Relaxed structures: MgZrAg

In MgZrAg, every Ag atom was replaced by Cu, Zn or Au. Each began in the structure of MgZrAg, and the atoms and the lattice relaxed within its symmetry.

MgZrAg (P4/nmm), relaxed in PBEsol (our DFT code):
{"group": "P4/nmm", "origin": 2, "cell": {"a": 3.295, "c": 11.015}, "sites": [["Ag", "2c", 0.25, 0.25, 0.2392], ["Mg", "2c", 0.25, 0.25, 0.9042], ["Zr", "2c", 0.25, 0.25, 0.5926]]}

MgZrAg (P4/nmm), relaxed in HISS (our DFT code):
{"group": "P4/nmm", "origin": 2, "cell": {"a": 3.317, "c": 11.311}, "sites": [["Ag", "2c", 0.25, 0.25, 0.2404], ["Mg", "2c", 0.25, 0.25, 0.9035], ["Zr", "2c", 0.25, 0.25, 0.5904]]}

MgZrAg (P4/nmm), relaxed in HSE06 (our DFT code):
{"group": "P4/nmm", "origin": 2, "cell": {"a": 3.31, "c": 11.323}, "sites": [["Ag", "2c", 0.25, 0.25, 0.2403], ["Mg", "2c", 0.25, 0.25, 0.9037], ["Zr", "2c", 0.25, 0.25, 0.5905]]}

MgZrCu (P4/nmm), relaxed in PBEsol (our DFT code):
{"group": "P4/nmm", "origin": 2, "cell": {"a": 3.178, "c": 10.848}, "sites": [["Cu", "2c", 0.25, 0.25, 0.247], ["Mg", "2c", 0.25, 0.25, 0.8962], ["Zr", "2c", 0.25, 0.25, 0.5995]]}

MgZrCu (P4/nmm), relaxed in HISS (our DFT code):
{"group": "P4/nmm", "origin": 2, "cell": {"a": 3.225, "c": 10.953}, "sites": [["Cu", "2c", 0.25, 0.25, 0.2446], ["Mg", "2c", 0.25, 0.25, 0.897], ["Zr", "2c", 0.25, 0.25, 0.597]]}

MgZrCu (P4/nmm), relaxed in HSE06 (our DFT code):
{"group": "P4/nmm", "origin": 2, "cell": {"a": 3.222, "c": 10.956}, "sites": [["Cu", "2c", 0.25, 0.25, 0.2452], ["Mg", "2c", 0.25, 0.25, 0.897], ["Zr", "2c", 0.25, 0.25, 0.5972]]}

MgZrCu (P4/nmm), relaxed in rev-vdW-DF2 (CP2K):
{"group": "P4/nmm", "origin": 2, "cell": {"a": 3.217, "c": 10.972}, "sites": [["Cu", "2c", 0.25, 0.25, 0.249], ["Mg", "2c", 0.25, 0.25, 0.8959], ["Zr", "2c", 0.25, 0.25, 0.5988]]}

MgZrZn (P4/nmm), relaxed in PBEsol (our DFT code):
{"group": "P4/nmm", "origin": 2, "cell": {"a": 3.088, "c": 12.007}, "sites": [["Mg", "2c", 0.25, 0.25, 0.9042], ["Zn", "2c", 0.25, 0.25, 0.2421], ["Zr", "2c", 0.25, 0.25, 0.5967]]}

MgZrZn (P4/nmm), relaxed in HISS (our DFT code):
{"group": "P4/nmm", "origin": 2, "cell": {"a": 3.171, "c": 11.813}, "sites": [["Mg", "2c", 0.25, 0.25, 0.9051], ["Zn", "2c", 0.25, 0.25, 0.2397], ["Zr", "2c", 0.25, 0.25, 0.5953]]}

MgZrZn (P4/nmm), relaxed in HSE06 (our DFT code):
{"group": "P4/nmm", "origin": 2, "cell": {"a": 3.163, "c": 11.895}, "sites": [["Mg", "2c", 0.25, 0.25, 0.9053], ["Zn", "2c", 0.25, 0.25, 0.2405], ["Zr", "2c", 0.25, 0.25, 0.5949]]}

MgZrZn (P4/nmm), relaxed in rev-vdW-DF2 (CP2K):
{"group": "P4/nmm", "origin": 2, "cell": {"a": 3.129, "c": 12.098}, "sites": [["Mg", "2c", 0.25, 0.25, 0.9085], ["Zn", "2c", 0.25, 0.25, 0.2416], ["Zr", "2c", 0.25, 0.25, 0.5966]]}

MgZrAu (P4/nmm), relaxed in PBEsol (our DFT code):
{"group": "P4/nmm", "origin": 2, "cell": {"a": 3.327, "c": 10.713}, "sites": [["Au", "2c", 0.25, 0.25, 0.2431], ["Mg", "2c", 0.25, 0.25, 0.9018], ["Zr", "2c", 0.25, 0.25, 0.5948]]}

MgZrAu (P4/nmm), relaxed in HISS (our DFT code):
{"group": "P4/nmm", "origin": 2, "cell": {"a": 3.348, "c": 10.855}, "sites": [["Au", "2c", 0.25, 0.25, 0.2424], ["Mg", "2c", 0.25, 0.25, 0.901], ["Zr", "2c", 0.25, 0.25, 0.5946]]}

MgZrAu (P4/nmm), relaxed in HSE06 (our DFT code):
{"group": "P4/nmm", "origin": 2, "cell": {"a": 3.352, "c": 10.816}, "sites": [["Au", "2c", 0.25, 0.25, 0.2419], ["Mg", "2c", 0.25, 0.25, 0.9013], ["Zr", "2c", 0.25, 0.25, 0.5947]]}

MgZrAu (P4/nmm), relaxed in rev-vdW-DF2 (CP2K):
{"group": "P4/nmm", "origin": 2, "cell": {"a": 3.364, "c": 10.746}, "sites": [["Au", "2c", 0.25, 0.25, 0.2429], ["Mg", "2c", 0.25, 0.25, 0.9031], ["Zr", "2c", 0.25, 0.25, 0.5952]]}

MgZrZn (P4/nmm), held on the lattice of MgZrAg, relaxed in r2SCAN (our DFT code):
{"group": "P4/nmm", "origin": 2, "cell": {"a": 3.328, "c": 11.047}, "sites": [["Mg", "2c", 0.25, 0.25, 0.9021], ["Zn", "2c", 0.25, 0.25, 0.2437], ["Zr", "2c", 0.25, 0.25, 0.5981]]}

MgZrZn (P4/nmm), held on the lattice of MgZrAg, relaxed in PBEsol (our DFT code):
{"group": "P4/nmm", "origin": 2, "cell": {"a": 3.295, "c": 11.016}, "sites": [["Mg", "2c", 0.25, 0.25, 0.9015], ["Zn", "2c", 0.25, 0.25, 0.246], ["Zr", "2c", 0.25, 0.25, 0.5976]]}

MgZrZn (P4/nmm), held on the lattice of MgZrAg, relaxed in HISS (our DFT code):
{"group": "P4/nmm", "origin": 2, "cell": {"a": 3.316, "c": 11.316}, "sites": [["Mg", "2c", 0.25, 0.25, 0.8998], ["Zn", "2c", 0.25, 0.25, 0.2487], ["Zr", "2c", 0.25, 0.25, 0.5945]]}

MgZrZn (P4/nmm), held on the lattice of MgZrAg, relaxed in HSE06 (our DFT code):
{"group": "P4/nmm", "origin": 2, "cell": {"a": 3.31, "c": 11.322}, "sites": [["Mg", "2c", 0.25, 0.25, 0.9011], ["Zn", "2c", 0.25, 0.25, 0.2476], ["Zr", "2c", 0.25, 0.25, 0.595]]}

MgZrZn (P4/nmm), held on the lattice of MgZrAg, relaxed in rev-vdW-DF2 (CP2K):
{"group": "P4/nmm", "origin": 2, "cell": {"a": 3.322, "c": 11.244}, "sites": [["Mg", "2c", 0.25, 0.25, 0.8968], ["Zn", "2c", 0.25, 0.25, 0.2502], ["Zr", "2c", 0.25, 0.25, 0.596]]}
